Trigonal Sr2Hg4CdTl from first principles

Sr2Hg4CdTl was built from Sr2Hg4CdIn (R-3m; itself made from SrHg2In by substitution) by replacing In by Tl.

GPAW relaxed the cell in PBEsol, with GPAW's PBE PAW data sets, plane waves to 550 eV, Gaussian smearing of 0.1 eV. A copy was also relaxed with the machine-learned potential PET-OMAD-S.

Computing times, on virtual CPUs of a shared server
Method | k-points | One run
PBEsol (GPAW) | 8×8×8 | 3.3 min on 8 CPUs
LAK (VASP) | 8×8×8 | not given
PET-OMAD-S | n/a | under 1 s on 1 CPU
One run is the wall time to compute the 8-atom cell from scratch, at fixed geometry with those k-points, plus any analysis of its bands, orbitals and charges, which differs between methods.

The density of states is a broadened average over interpolated bands, and can be 20% or more from the value at the Fermi level itself.

The crystal is trigonal, R-3m (No. 166, hexagonal axes), with a = 5.258 Å, c = 25.879 Å. Its sites are Sr 6c (0, 0, 0.2510); Cd 3b (0, 0, 1/2); Tl 3a (0, 0, 0); Hg 6c (0, 0, 0.3783), 6c (0, 0, 0.1283).

At 0 K, local-orbital PBE in the program CP2K finds no imaginary vibration at the zone centre, though PET-OMAD-S finds a vibration that is very soft or unstable.

Property | Method and value
Formation energy (eV/atom) | PBEsol gives −0.420, PET-OMAD-S gives −0.430
Volume per atom (Å³) | PBEsol gives 25.82, PET-OMAD-S gives 25.68
Bulk modulus (GPa) | PET-OMAD-S gives 39
Density of states at E_F (states/eV per atom) | PBEsol gives 0.43
Shear modulus (GPa) | PET-OMAD-S gives 9
Highest phonon at Γ (cm⁻¹) | PET-OMAD-S gives 123

It has no band gap in PBEsol. Local-orbital PBE in the program CP2K disagrees on the volume per atom, giving 28.44 Å³.